Relaxed structures from a DFT study of Hf on Ti's site in Pb2ZrTiO6 (R3m)

They can include metastable forms and reference structures, such as a clean host or a free molecule. Learned potentials proposed many of the starting structures, and made any amorphous part.

A periodic cell (1 Hf, 36 O, 12 Pb, 5 Ti and 6 Zr atoms), relaxed in r2SCAN:
60
Lattice="5.7339 -6.621 -4.7477 -2.867 8.2762 -4.7477 5.7339 6.621 4.7477" pbc="T T T"
O 3.108 0.097 -7.687
O 4.092 2.671 -7.693
Hf 2.871 1.654 -6.307
O 5.648 -1.672 -5.28
O 4.48 0.962 -5.299
O 2.693 3.394 -5.285
O 4.352 5.726 -5.296
O 7.216 5.918 -5.286
O 1.459 5.957 -5.25
Pb 5.796 3.315 -4.793
Pb 0.013 3.371 -4.794
Zr 5.69 0.003 -3.873
Zr 2.89 4.957 -3.88
Zr 8.623 4.954 -3.881
O 7.157 -0.987 -2.863
O 5.947 1.764 -2.873
O 1.29 4.222 -2.862
O 3.015 6.737 -2.865
O 7.083 8.845 -2.884
O 4.108 9.216 -2.867
O 4.119 -0.759 -2.84
O 0.183 1.739 -2.843
O 4.323 3.967 -2.847
O 7.027 4.245 -2.844
O 1.391 8.896 -2.828
Pb 5.875 -3.238 -2.492
Pb 8.515 1.631 -2.471
Pb 0.101 6.595 -2.468
Pb 5.695 6.587 -2.465
Pb 2.785 1.692 -2.443
Ti 2.903 -1.655 -1.499
Ti 8.64 -1.651 -1.503
Ti -0.03 3.314 -1.49
Ti 5.714 3.316 -1.494
Ti 2.872 8.284 -1.496
O 2.653 0.003 -0.565
O 8.41 0.02 -0.578
O 4.381 2.344 -0.558
O 1.511 2.606 -0.586
O 7.229 2.623 -0.551
O 4.365 7.564 -0.564
O 4.372 12.251 -0.581
O 10.129 2.364 -0.518
O 5.587 4.934 -0.535
O 7.21 7.235 -0.517
O 1.556 7.302 -0.528
O 2.709 9.913 -0.531
Pb 0.057 0.022 -0.161
Pb 5.778 -0.021 -0.062
Pb 2.804 5.002 -0.066
Pb 8.524 4.941 -0.05
Zr 2.911 1.676 0.86
Zr 8.604 1.653 0.859
Zr 5.702 6.631 0.868
O 2.922 3.415 1.897
O 8.684 3.402 1.889
O 7.122 5.585 1.89
O 4.109 5.873 1.899
O 4.324 10.574 1.901
Pb 5.857 3.34 2.273

A periodic cell (1 Hf, 36 O, 12 Pb, 5 Ti and 6 Zr atoms, charge +2), relaxed in r2SCAN:
60
Lattice="5.7339 -6.621 -4.7477 -2.867 8.2762 -4.7477 5.7339 6.621 4.7477" pbc="T T T"
O 4.08 2.657 -7.78
Hf 2.834 1.813 -6.539
O 2.64 3.4 -5.273
O 4.23 5.807 -5.299
O 5.734 -1.69 -5.228
O 4.185 0.89 -5.179
O 7.042 5.738 -5.23
O 1.324 5.937 -5.155
Pb 5.947 3.367 -4.869
O 2.742 0.61 -4.839
Pb 0.027 3.36 -4.847
Zr 2.88 4.915 -3.914
Zr 8.647 4.966 -3.872
Zr 5.755 0.014 -3.833
O 0.263 1.734 -2.989
O 7.103 4.05 -2.902
O 8.551 6.73 -2.924
O 4.021 9.204 -2.909
O 4.206 -0.871 -2.804
O 7.18 -0.925 -2.832
O 5.809 1.743 -2.772
O 4.393 4.145 -2.799
O 1.285 4.275 -2.804
O 2.873 6.733 -2.844
O 1.365 8.961 -2.809
Pb 5.907 -3.135 -2.569
Pb 5.579 6.464 -2.646
Pb 0.294 6.573 -2.609
Pb 2.729 1.623 -2.522
O 6.774 8.84 -2.508
Pb 8.505 1.742 -2.448
Ti 2.929 -1.661 -1.568
Ti 8.61 -1.67 -1.478
Ti -0.035 3.331 -1.486
Ti 5.718 3.31 -1.525
Ti 2.893 8.285 -1.521
O 2.674 0.05 -0.59
O 1.502 2.644 -0.589
O 5.919 5.101 -0.629
O 4.4 7.551 -0.607
O 2.758 9.93 -0.563
O 4.218 12.457 -0.569
O 8.425 -0.03 -0.484
O 10.112 2.353 -0.5
O 7.211 2.556 -0.543
O 1.391 7.441 -0.542
O 4.389 2.59 -0.437
Pb 2.658 4.837 -0.173
Pb 5.796 -0.031 -0.109
Pb 8.504 4.798 -0.096
Zr 2.939 1.688 0.821
Zr 8.606 1.601 0.862
Zr 5.563 6.536 0.894
O 2.76 3.428 1.892
O 7.155 5.721 1.869
O 8.539 3.36 1.959
O 4.177 5.807 2.021
O 4.318 10.599 1.952
Pb 5.89 3.232 2.234
Pb 5.971 6.454 4.347

A periodic cell (1 Hf, 78 O, 26 Pb, 12 Ti and 13 Zr atoms), relaxed in r2SCAN:
130
Lattice="11.4679 -3.3105 4.7477 8.6009 1.6552 -9.4954 2.867 8.2762 9.4954" pbc="T T T"
O 9.865 2.596 -7.682
Hf 8.592 1.657 -6.287
O 7.138 0.675 -5.288
O 12.991 0.725 -5.281
O 10.174 0.883 -5.294
O 8.481 3.41 -5.288
Pb 11.492 3.313 -4.754
Zr 11.458 -0.001 -3.85
Zr 17.175 0.017 -3.875
Zr 8.599 4.971 -3.846
O 12.934 -0.984 -2.855
O 18.609 -1.01 -2.92
O 15.613 -0.792 -2.876
O 5.824 1.764 -2.865
O 11.593 1.755 -2.857
O 10.067 4.005 -2.855
O 7.009 4.2 -2.858
O 12.763 4.184 -2.858
O 17.279 1.755 -2.847
Pb 8.575 1.659 -2.407
Pb 14.326 1.66 -2.429
Pb 11.478 6.622 -2.437
Ti 14.311 -1.646 -1.488
Ti 5.722 3.323 -1.49
Ti 11.458 3.305 -1.487
Ti 17.196 3.314 -1.486
O 2.74 0.002 -0.562
O 8.494 0.006 -0.565
O 14.246 0.013 -0.564
O 4.34 2.408 -0.563
O 10.069 2.396 -0.567
O 15.798 2.424 -0.552
O 7.211 2.562 -0.575
O 12.939 2.565 -0.557
O 11.372 4.956 -0.56
O 17.095 4.985 -0.573
O 12.933 7.349 -0.588
O 10.067 7.528 -0.56
O 18.66 2.613 -0.532
Pb 5.745 -0.012 -0.022
Pb 11.463 0.007 -0.022
Pb 17.179 0.029 -0.013
Pb 8.586 4.968 -0.022
Pb 14.331 4.961 -0.03
Zr 2.887 1.673 0.877
Zr 8.593 1.657 0.895
Zr 14.324 1.667 0.891
Zr 11.459 6.597 0.874
Zr 17.196 6.616 0.882
O 11.634 8.362 1.816
O 11.554 -1.551 1.886
O 4.312 0.684 1.905
O 10.063 0.702 1.886
O 15.789 0.696 1.891
O 7.009 0.883 1.874
O 12.749 0.872 1.871
O 2.934 3.424 1.885
O 8.686 3.413 1.875
O 14.414 3.412 1.891
O 20.156 3.432 1.892
O 18.651 5.65 1.878
O 7.194 5.661 1.88
O 12.939 5.66 1.883
O 9.894 5.832 1.9
O 15.629 5.825 1.887
Pb 8.595 -1.671 2.315
Pb 14.317 -1.646 2.311
Pb 5.739 3.32 2.318
Pb 11.461 3.314 2.316
Pb 17.213 3.327 2.314
Pb 14.395 8.22 2.321
Pb 8.504 8.266 2.32
Ti 5.724 0.004 3.262
Ti 11.463 0.006 3.261
Ti 8.59 4.972 3.26
Ti 14.325 4.961 3.261
Ti 20.064 4.965 3.26
O 10.081 -0.899 4.191
O 7.22 -0.732 4.17
O 12.953 -0.736 4.16
O 17.111 1.65 4.198
O 5.63 1.652 4.195
O 11.388 1.665 4.187
O 7.19 4.044 4.167
O 12.923 4.077 4.189
O 18.662 4.066 4.19
O 4.328 4.21 4.191
O 10.057 4.208 4.194
O 15.793 4.19 4.191
O 8.463 6.592 4.211
O 14.275 6.607 4.196
O 19.952 6.636 4.159
Pb 8.589 1.664 4.725
Pb 14.32 1.676 4.721
Pb 5.72 6.633 4.723
Pb 11.434 6.615 4.74
Pb 17.18 6.633 4.718
Zr 5.732 3.315 5.636
Zr 11.454 3.32 5.636
Zr 17.183 3.313 5.631
Zr 8.579 8.282 5.645
O 7.2 2.359 6.627
O 12.931 2.369 6.633
O 9.901 2.508 6.637
O 15.626 2.514 6.638
O 5.832 5.07 6.622
O 11.533 5.071 6.635
O 17.291 5.055 6.645
O 4.308 7.309 6.634
O 10.05 7.311 6.639
O 6.997 7.488 6.641
O 12.758 7.473 6.639
Pb 11.498 0.081 7.072
Pb 8.581 4.966 7.063
Pb 14.325 4.989 7.062
Ti 14.338 1.672 8.011
Ti 5.726 6.627 8.004
Ti 11.453 6.62 8.009
O 12.926 0.805 8.946
O 14.255 3.327 8.932
O 10.058 5.734 8.94
O 15.79 5.737 8.941
O 7.192 5.872 8.94
O 12.928 5.872 8.934
O 18.647 5.858 8.939
Pb 11.453 3.296 9.472
Zr 14.317 4.969 10.379
O 12.751 4.188 11.386
O 8.689 6.72 11.377
Pb 14.347 4.971 14.129

A periodic cell (1 Hf, 36 O, 12 Pb, 5 Ti and 6 Zr atoms), relaxed in r2SCAN:
60
Lattice="5.7339 -6.621 -4.7477 -2.867 8.2762 -4.7477 5.7339 6.621 4.7477" pbc="T T T"
O 4.227 2.464 -7.677
Hf 2.868 1.654 -6.302
O 5.765 -1.672 -5.292
O 4.379 0.775 -5.289
O 2.872 3.413 -5.298
O 1.432 5.835 -5.282
O 4.304 5.837 -5.281
O 7.167 5.779 -5.317
Pb 2.879 -1.668 -4.759
Pb 5.753 3.326 -4.763
Zr 5.74 0.008 -3.856
Zr 8.603 4.945 -3.882
Zr 2.867 4.961 -3.864
O 4.226 -0.892 -2.85
O 5.74 1.762 -2.859
O 1.34 4.1 -2.853
O 4.395 4.104 -2.854
O 7.088 4.085 -2.851
O 8.625 6.707 -2.938
O 1.519 9.041 -2.856
O 4.223 9.042 -2.852
O 7.229 9.05 -2.93
O 7.25 -0.898 -2.846
O 2.875 6.727 -2.85
Pb 5.778 -3.211 -2.441
Pb 2.876 1.649 -2.425
Pb 8.612 1.663 -2.446
Pb 0.065 6.563 -2.428
Pb 5.64 6.603 -2.43
Ti 2.873 -1.659 -1.492
Ti 8.612 -1.647 -1.495
Ti 0.003 3.3 -1.487
Ti 5.739 3.316 -1.495
Ti 2.861 8.272 -1.495
O 2.855 0.013 -0.585
O 8.601 0.022 -0.584
O 1.437 2.465 -0.58
O 4.301 2.469 -0.579
O 7.164 2.492 -0.562
O 10.028 2.493 -0.563
O 2.866 9.933 -0.568
O 4.31 12.392 -0.571
O 5.697 4.953 -0.548
O 1.459 7.427 -0.542
O 4.268 7.428 -0.544
O 7.082 7.41 -0.539
Pb 5.743 -0.018 -0.03
Pb 2.863 4.983 -0.023
Pb 5.719 9.938 -0.015
Zr 2.902 1.666 0.869
Zr 8.578 1.662 0.868
Zr 5.731 6.616 0.887
O 2.85 3.408 1.89
O 8.597 3.415 1.885
O 4.206 5.732 1.902
O 7.24 5.731 1.897
O 5.708 8.376 1.893
O 4.388 10.715 1.894
Pb 5.75 3.33 2.307
Pb 5.749 6.647 4.632

A periodic cell (1 Hf, 78 O, 26 Pb, 12 Ti and 13 Zr atoms), relaxed in r2SCAN:
130
Lattice="11.4679 -3.3105 4.7477 8.6009 1.6552 -9.4954 2.867 8.2762 9.4954" pbc="T T T"
O 9.959 2.461 -7.681
Hf 8.601 1.658 -6.291
O 7.08 0.778 -5.297
O 10.122 0.783 -5.294
O 12.939 0.802 -5.305
O 15.784 0.841 -5.335
O 8.597 3.414 -5.297
Pb 11.49 3.324 -4.758
Zr 11.475 0.001 -3.855
Zr 17.181 0.019 -3.884
Zr 8.603 4.974 -3.853
O 13.003 -0.896 -2.864
O 15.682 -0.877 -2.867
O 18.699 -0.875 -2.936
O 5.723 1.76 -2.865
O 11.486 1.756 -2.859
O 17.196 1.764 -2.866
O 7.071 4.105 -2.863
O 10.13 4.096 -2.866
O 12.82 4.087 -2.872
Pb 8.606 1.656 -2.406
Pb 14.342 1.664 -2.428
Pb 11.471 6.628 -2.437
Ti 14.324 -1.646 -1.492
Ti 5.739 3.317 -1.499
Ti 11.471 3.307 -1.496
Ti 17.2 3.317 -1.493
O 2.863 0.011 -0.582
O 8.599 0.006 -0.574
O 14.342 0.008 -0.563
O 4.299 2.493 -0.577
O 7.176 2.485 -0.577
O 10.03 2.479 -0.576
O 12.908 2.488 -0.566
O 15.762 2.488 -0.569
O 18.636 2.533 -0.553
O 11.473 4.961 -0.573
O 17.181 4.982 -0.577
O 10.037 7.445 -0.579
O 12.896 7.436 -0.588
Pb 5.739 -0.008 -0.031
Pb 11.473 0.008 -0.03
Pb 17.184 0.012 -0.012
Pb 8.597 4.968 -0.029
Pb 14.343 4.972 -0.034
Zr 2.892 1.673 0.866
Zr 8.602 1.657 0.883
Zr 14.334 1.664 0.884
Zr 11.467 6.598 0.867
Zr 17.209 6.618 0.875
O 11.486 8.355 1.817
O 11.473 -1.551 1.877
O 4.393 0.778 1.877
O 7.081 0.777 1.869
O 10.125 0.784 1.871
O 12.808 0.791 1.871
O 15.854 0.784 1.877
O 2.865 3.42 1.882
O 8.597 3.41 1.876
O 14.341 3.415 1.881
O 20.067 3.433 1.885
O 7.252 5.744 1.876
O 9.943 5.737 1.878
O 12.992 5.74 1.88
O 18.716 5.74 1.874
O 15.68 5.754 1.88
Pb 8.606 -1.656 2.311
Pb 14.34 -1.65 2.306
Pb 5.737 3.314 2.323
Pb 11.47 3.311 2.319
Pb 17.214 3.316 2.315
Pb 8.522 8.247 2.325
Pb 14.401 8.23 2.324
Ti 5.735 0.005 3.248
Ti 11.47 0.006 3.248
Ti 8.601 4.965 3.253
Ti 14.336 4.959 3.253
Ti 20.069 4.964 3.251
O 10.034 -0.827 4.162
O 12.914 -0.816 4.16
O 5.727 1.658 4.178
O 11.467 1.662 4.18
O 17.205 1.655 4.185
O 4.302 4.14 4.179
O 7.163 4.117 4.168
O 10.036 4.138 4.18
O 12.896 4.138 4.18
O 15.771 4.123 4.175
O 18.629 4.14 4.183
O 8.56 6.6 4.193
O 14.369 6.602 4.191
O 20.058 6.631 4.16
Pb 8.603 1.663 4.718
Pb 14.331 1.662 4.715
Pb 5.736 6.626 4.721
Pb 11.47 6.607 4.739
Pb 17.203 6.619 4.719
Zr 5.739 3.316 5.628
Zr 11.466 3.317 5.626
Zr 17.194 3.307 5.624
Zr 8.596 8.276 5.641
O 7.256 2.439 6.623
O 9.949 2.436 6.625
O 12.977 2.428 6.626
O 15.671 2.442 6.622
O 5.737 5.065 6.623
O 11.469 5.067 6.626
O 17.216 5.057 6.632
O 4.374 7.398 6.629
O 7.06 7.389 6.628
O 10.116 7.388 6.633
O 12.82 7.389 6.632
Pb 11.478 0.084 7.075
Pb 8.591 4.975 7.065
Pb 14.341 4.977 7.065
Ti 14.341 1.668 8.003
Ti 5.735 6.627 7.997
Ti 11.469 6.621 8.002
O 12.898 0.873 8.939
O 14.347 3.328 8.92
O 7.165 5.799 8.931
O 10.03 5.795 8.928
O 12.895 5.791 8.93
O 15.749 5.807 8.924
O 18.602 5.774 8.938
Pb 11.47 3.311 9.47
Zr 14.334 4.971 10.371
O 12.816 4.101 11.377
O 8.595 6.721 11.368
Pb 14.338 4.971 14.14

A periodic cell (1 Hf, 36 O, 12 Pb, 5 Ti and 6 Zr atoms), relaxed in HSE06:
60
Lattice="5.7339 -6.621 -4.7477 -2.867 8.2762 -4.7477 5.7339 6.621 4.7477" pbc="T T T"
O 4.185 2.531 -7.709
Hf 2.871 1.657 -6.296
O 5.749 -1.681 -5.3
O 4.418 0.807 -5.3
O 2.83 3.423 -5.294
O 4.303 5.823 -5.313
O 7.161 5.817 -5.319
O 1.408 5.864 -5.277
Pb 0.018 3.343 -4.718
Pb 5.785 3.323 -4.733
Pb 2.907 8.266 -4.747
Zr 5.705 0.008 -3.855
Zr 8.618 4.946 -3.882
Zr 2.891 4.962 -3.866
O 8.676 6.706 -2.96
O 4.186 -0.873 -2.856
O 7.218 -0.917 -2.875
O 5.827 1.759 -2.88
O 1.34 4.143 -2.868
O 4.39 4.075 -2.866
O 7.076 4.126 -2.873
O 2.907 6.736 -2.872
O 1.469 8.99 -2.861
O 7.167 8.99 -2.923
O 4.18 9.099 -2.886
Pb 5.873 -3.205 -2.435
Pb 2.785 1.673 -2.4
Pb 8.518 1.653 -2.421
Pb 0.118 6.581 -2.415
Pb 5.68 6.604 -2.414
Ti 2.902 -1.657 -1.485
Ti 8.643 -1.641 -1.492
Ti -0.029 3.314 -1.477
Ti 5.716 3.323 -1.489
Ti 2.867 8.278 -1.491
O 2.767 0.006 -0.597
O 8.532 0.019 -0.6
O 4.312 2.44 -0.595
O 1.444 2.495 -0.606
O 7.174 2.527 -0.584
O 10.054 2.468 -0.564
O 5.678 4.935 -0.56
O 1.491 7.395 -0.557
O 4.292 7.46 -0.578
O 2.828 9.922 -0.573
O 4.306 12.367 -0.599
O 7.105 7.341 -0.542
Pb 0.07 0.016 -0.102
Pb 2.823 4.993 0.001
Pb 8.548 4.956 0.019
Zr 2.918 1.674 0.866
Zr 8.593 1.664 0.859
Zr 5.704 6.628 0.883
O 2.828 3.408 1.877
O 8.569 3.412 1.872
O 7.184 5.695 1.875
O 4.162 5.763 1.886
O 5.787 8.374 1.874
O 4.384 10.681 1.877
Pb 5.847 3.348 2.307

A periodic cell (1 Hf, 36 O, 12 Pb, 5 Ti and 6 Zr atoms, charge +1, net moment 1 μB), relaxed in HSE06:
60
Lattice="5.7339 -6.621 -4.7477 -2.867 8.2762 -4.7477 5.7339 6.621 4.7477" pbc="T T T"
O 3.171 0.113 -7.727
O 4.062 2.681 -7.713
Hf 2.874 1.647 -6.327
O 5.649 -1.686 -5.269
O 4.455 0.919 -5.287
O 2.672 3.391 -5.304
O 4.376 5.699 -5.327
O 7.225 5.918 -5.337
O 1.457 5.979 -5.229
Pb -0.005 3.351 -4.761
Pb 5.772 3.37 -4.776
Zr 5.727 0.036 -3.862
Zr 2.885 4.919 -3.892
Zr 8.638 4.987 -3.895
O 7.169 -0.985 -2.866
O 0.146 1.747 -2.867
O 5.988 1.812 -2.887
O 4.285 3.903 -2.874
O 1.288 4.247 -2.851
O 6.924 4.455 -2.864
O 3.233 6.714 -2.889
O 6.977 8.705 -2.886
O 1.412 8.852 -2.851
O 4.078 9.278 -2.881
O 4.169 -0.756 -2.833
Pb 5.869 -3.194 -2.499
Pb 8.583 1.6 -2.443
Pb 2.796 1.676 -2.43
Pb 0.072 6.556 -2.443
Pb 5.656 6.569 -2.328
Ti 2.923 -1.656 -1.479
Ti 8.634 -1.651 -1.495
Ti -0.015 3.314 -1.461
Ti 5.695 3.285 -1.484
Ti 2.855 8.324 -1.488
O 2.668 -0.005 -0.575
O 8.419 0.017 -0.602
O 4.375 2.349 -0.566
O 1.503 2.582 -0.603
O 7.216 2.646 -0.574
O 5.498 4.946 -0.578
O 7.176 7.171 -0.588
O 1.58 7.307 -0.569
O 4.402 7.582 -0.61
O 4.368 12.275 -0.599
O 10.131 2.367 -0.519
O 2.722 9.895 -0.505
Pb 0.077 0.016 -0.175
Pb 5.799 -0.033 -0.04
Pb 8.599 4.929 -0.001
Pb 2.821 4.978 -0.035
Zr 8.576 1.65 0.872
Zr 2.905 1.651 0.876
Zr 5.72 6.624 0.89
O 2.952 3.394 1.867
O 8.745 3.386 1.896
O 7.145 5.593 1.871
O 4.124 5.873 1.881
O 4.3 10.612 1.913
Pb 5.838 3.375 2.266

A periodic cell (1 Hf, 36 O, 12 Pb, 5 Ti and 6 Zr atoms, charge +2), relaxed in HSE06:
60
Lattice="5.7339 -6.621 -4.7477 -2.867 8.2762 -4.7477 5.7339 6.621 4.7477" pbc="T T T"
O 4.123 2.618 -7.799
Hf 2.844 1.819 -6.549
O 2.684 3.411 -5.273
O 4.23 5.832 -5.295
O 5.74 -1.687 -5.241
O 4.182 0.864 -5.171
O 7.037 5.741 -5.249
O 1.32 5.92 -5.189
O 2.778 0.622 -4.847
Pb 0.017 3.358 -4.778
Pb 5.945 3.362 -4.832
Zr 2.885 4.909 -3.912
Zr 8.646 4.971 -3.865
Zr 5.747 0.025 -3.82
O 0.241 1.716 -3.007
O 7.104 4.055 -2.913
O 2.847 6.733 -2.855
O 8.545 6.717 -2.933
O 4.041 9.177 -2.911
O 4.206 -0.895 -2.821
O 7.165 -0.929 -2.839
O 5.792 1.757 -2.794
O 4.409 4.174 -2.815
O 1.285 4.262 -2.828
O 1.388 8.984 -2.832
Pb 5.563 6.446 -2.618
Pb 0.328 6.575 -2.586
O 6.806 8.868 -2.558
Pb 5.922 -3.114 -2.534
Pb 2.696 1.611 -2.52
Pb 8.511 1.758 -2.414
Ti 2.944 -1.668 -1.556
Ti 8.617 -1.658 -1.455
Ti 5.708 3.304 -1.516
Ti -0.041 3.351 -1.459
Ti 2.896 8.281 -1.5
O 2.685 0.043 -0.609
O 7.19 2.548 -0.558
O 1.474 2.631 -0.602
O 5.897 5.091 -0.629
O 4.373 7.525 -0.615
O 2.781 9.921 -0.57
O 4.215 12.464 -0.575
O 8.442 -0.022 -0.504
O 10.085 2.394 -0.524
O 4.376 2.594 -0.469
O 1.393 7.449 -0.549
Pb 0.27 -0.171 -0.39
Pb 5.8 -0.025 -0.07
Pb 2.659 4.833 -0.117
Pb 8.492 4.811 -0.057
Zr 2.947 1.691 0.822
Zr 8.6 1.607 0.869
Zr 5.545 6.517 0.902
O 2.741 3.426 1.877
O 8.508 3.369 1.942
O 7.144 5.737 1.862
O 4.332 10.61 1.925
O 4.158 5.785 2.003
Pb 5.901 3.219 2.266

A periodic cell (1 Hf, 36 O, 12 Pb, 5 Ti and 6 Zr atoms, charge +2), relaxed in DD-RSH-CAM:
60
Lattice="5.7339 -6.621 -4.7477 -2.867 8.2762 -4.7477 5.7339 6.621 4.7477" pbc="T T T"
O 4.173 2.583 -7.804
Hf 2.872 1.831 -6.554
O 5.766 -1.683 -5.26
O 2.743 3.427 -5.281
O 4.228 5.853 -5.295
O 4.196 0.853 -5.174
O 7.027 5.739 -5.249
O 1.323 5.901 -5.215
O 2.807 0.633 -4.861
Pb 5.942 3.363 -4.811
Pb 0.005 3.345 -4.732
Zr 2.886 4.905 -3.915
Zr 8.638 4.981 -3.855
Zr 5.737 0.025 -3.808
O 7.112 4.052 -2.911
O 2.834 6.733 -2.852
O 8.569 6.725 -2.946
O 4.064 9.152 -2.902
O 4.197 -0.905 -2.829
O 7.156 -0.936 -2.843
O 5.78 1.766 -2.804
O 1.289 4.242 -2.849
O 4.431 4.212 -2.824
O 1.418 8.999 -2.847
Pb 5.538 6.425 -2.573
Pb 0.336 6.569 -2.553
O 6.875 8.924 -2.616
Pb 5.93 -3.102 -2.507
Pb 2.655 1.583 -2.518
Pb 8.512 1.762 -2.381
Ti 2.944 -1.678 -1.557
Ti 5.698 3.297 -1.517
Ti -0.049 3.359 -1.458
Ti 2.888 8.284 -1.493
Ti 8.617 -1.648 -1.445
O 2.693 0.026 -0.622
O 7.165 2.541 -0.572
O 1.448 2.614 -0.613
O 5.873 5.076 -0.617
O 1.391 7.462 -0.555
O 4.344 7.504 -0.61
O 2.794 9.922 -0.577
O 4.209 12.474 -0.588
O 8.447 -0.011 -0.517
O 10.058 2.434 -0.546
O 4.355 2.597 -0.498
Pb 0.297 -0.185 -0.359
Pb 2.639 4.821 -0.089
Pb 5.809 -0.023 -0.041
Pb 8.467 4.826 -0.041
Zr 2.958 1.691 0.819
Zr 8.596 1.612 0.872
Zr 5.513 6.5 0.918
O 5.946 8.326 1.732
O 7.15 5.763 1.842
O 2.727 3.422 1.872
O 8.475 3.385 1.928
O 4.356 10.624 1.894
O 4.137 5.76 2.008
Pb 5.909 3.208 2.292

A periodic cell (1 Hf, 36 O, 12 Pb, 5 Ti and 6 Zr atoms), relaxed in DD-RSH-CAM:
60
Lattice="5.7339 -6.621 -4.7477 -2.867 8.2762 -4.7477 5.7339 6.621 4.7477" pbc="T T T"
O 4.222 2.474 -7.713
Hf 2.871 1.657 -6.29
O 5.781 -1.682 -5.317
O 4.401 0.772 -5.301
O 2.878 3.429 -5.3
O 1.396 5.84 -5.292
O 7.148 5.796 -5.33
O 4.296 5.851 -5.322
Pb 0.017 3.35 -4.701
Pb 5.793 3.318 -4.714
Pb 2.913 8.258 -4.725
Zr 5.695 0.004 -3.85
Zr 8.617 4.95 -3.879
Zr 2.893 4.961 -3.864
O 8.619 6.702 -2.958
O 4.196 -0.907 -2.863
O 7.231 -0.891 -2.886
O 5.785 1.756 -2.884
O 1.36 4.109 -2.878
O 4.413 4.105 -2.872
O 7.098 4.085 -2.885
O 2.875 6.735 -2.878
O 1.502 9.027 -2.872
O 7.21 9.046 -2.938
O 4.209 9.058 -2.889
Pb 5.879 -3.202 -2.409
Pb 2.775 1.672 -2.373
Pb 8.506 1.654 -2.399
Pb 0.123 6.579 -2.386
Pb 5.673 6.597 -2.384
Ti 2.905 -1.653 -1.486
Ti 8.647 -1.641 -1.493
Ti -0.035 3.312 -1.48
Ti 5.709 3.319 -1.49
Ti 2.869 8.283 -1.494
O 2.805 0.004 -0.608
O 8.565 0.017 -0.608
O 1.417 2.465 -0.611
O 4.292 2.473 -0.603
O 7.152 2.499 -0.594
O 10.03 2.504 -0.578
O 5.717 4.934 -0.574
O 1.475 7.427 -0.571
O 4.27 7.433 -0.584
O 2.865 9.922 -0.586
O 4.295 12.398 -0.604
O 7.077 7.38 -0.546
Pb 0.075 0.017 -0.074
Pb 8.53 4.946 0.035
Pb 2.813 5 0.02
Zr 2.923 1.674 0.873
Zr 8.599 1.661 0.862
Zr 5.698 6.634 0.889
O 2.79 3.406 1.874
O 8.522 3.412 1.864
O 4.173 5.731 1.878
O 7.199 5.726 1.864
O 5.749 8.378 1.871
O 4.407 10.714 1.868
Pb 5.853 3.353 2.331

A periodic cell (36 O, 12 Pb, 6 Ti and 6 Zr atoms), relaxed in HSE06:
60
Lattice="5.7339 -6.621 -4.7477 -2.867 8.2762 -4.7477 5.7339 6.621 4.7477" pbc="T T T"
O 4.203 2.452 -7.631
Ti 2.869 1.652 -6.235
O 5.725 -1.665 -5.323
O 4.304 0.844 -5.326
O 2.847 3.304 -5.33
O 1.419 5.81 -5.311
O 4.3 5.782 -5.327
O 7.15 5.811 -5.31
Pb 0.022 3.318 -4.738
Pb 5.768 3.317 -4.748
Pb 2.901 8.262 -4.747
Zr 5.703 -0.004 -3.866
Zr 2.884 4.957 -3.863
Zr 8.614 4.964 -3.863
O 4.185 -0.873 -2.87
O 7.216 -0.893 -2.886
O 5.792 1.747 -2.883
O 1.355 4.096 -2.88
O 4.379 4.056 -2.873
O 7.082 4.107 -2.877
O 2.899 6.712 -2.883
O 8.623 6.716 -2.88
O 1.485 9.004 -2.867
O 7.229 9.02 -2.871
O 4.197 9.082 -2.878
Pb 5.814 -3.309 -2.419
Pb 8.518 1.649 -2.418
Pb 2.791 1.672 -2.409
Pb 0.026 6.648 -2.42
Pb 5.759 6.629 -2.414
Ti 2.897 -1.654 -1.485
Ti 8.626 -1.664 -1.49
Ti -0.027 3.312 -1.48
Ti 5.712 3.313 -1.483
Ti 2.867 8.276 -1.487
O 2.814 -0.008 -0.582
O 8.546 -0.006 -0.578
O 1.428 2.494 -0.578
O 4.312 2.464 -0.568
O 7.165 2.503 -0.576
O 10.049 2.47 -0.563
O 5.72 4.956 -0.581
O 1.455 7.418 -0.573
O 7.186 7.426 -0.572
O 4.298 7.46 -0.577
O 2.839 9.918 -0.57
O 4.305 12.388 -0.581
Pb 0.036 0.006 0.003
Pb 2.813 4.978 -0.004
Pb 8.551 4.963 -0.004
Zr 8.614 1.647 0.882
Zr 2.887 1.656 0.884
Zr 5.704 6.621 0.881
O 2.832 3.401 1.876
O 8.57 3.4 1.873
O 4.186 5.748 1.877
O 7.205 5.71 1.861
O 5.775 8.366 1.87
O 4.38 10.686 1.877
Pb 5.833 3.337 2.327

A periodic cell (36 O, 12 Pb, 6 Ti and 6 Zr atoms), relaxed in DD-RSH-CAM:
60
Lattice="5.7339 -6.621 -4.7477 -2.867 8.2762 -4.7477 5.7339 6.621 4.7477" pbc="T T T"
O 4.218 2.439 -7.637
Ti 2.873 1.655 -6.237
O 5.749 -1.663 -5.335
O 4.297 0.832 -5.335
O 2.871 3.305 -5.34
O 1.412 5.798 -5.322
O 4.296 5.803 -5.337
O 7.145 5.802 -5.319
Pb 0.03 3.325 -4.72
Pb 5.777 3.315 -4.728
Pb -2.824 8.284 -4.724
Pb 2.907 8.261 -4.727
Zr 5.699 -0.002 -3.863
Zr 2.891 4.96 -3.86
Zr 8.619 4.968 -3.86
O 4.195 -0.893 -2.874
O 7.229 -0.87 -2.897
O 5.769 1.75 -2.889
O 1.372 4.077 -2.89
O 4.401 4.081 -2.879
O 7.102 4.083 -2.887
O 2.879 6.716 -2.89
O 8.613 6.72 -2.885
O 1.508 9.031 -2.875
O 7.247 9.04 -2.881
O 4.216 9.057 -2.886
Pb 5.822 -3.308 -2.394
Pb 2.788 1.675 -2.384
Pb 8.511 1.652 -2.397
Pb 0.025 6.641 -2.394
Pb 5.757 6.639 -2.387
Ti 8.633 -1.66 -1.492
Ti 2.903 -1.649 -1.487
Ti -0.028 3.313 -1.483
Ti 5.711 3.315 -1.486
Ti 2.869 8.281 -1.49
O 2.837 -0.008 -0.589
O 8.568 -0.005 -0.59
O 1.417 2.481 -0.589
O 4.304 2.487 -0.578
O 7.155 2.489 -0.587
O 10.04 2.492 -0.575
O 5.747 4.955 -0.589
O 1.451 7.443 -0.582
O 4.29 7.444 -0.587
O 7.181 7.448 -0.583
O 2.867 9.92 -0.583
O 4.301 12.408 -0.592
Pb 2.811 4.984 0.016
Pb 8.541 4.963 0.016
Zr 8.619 1.648 0.884
Zr 2.895 1.661 0.889
Zr 5.703 6.626 0.886
O 2.813 3.406 1.87
O 8.545 3.403 1.864
O 4.196 5.731 1.871
O 7.218 5.733 1.853
O 5.754 8.371 1.864
O 4.402 10.712 1.868
Pb 5.84 3.343 2.349
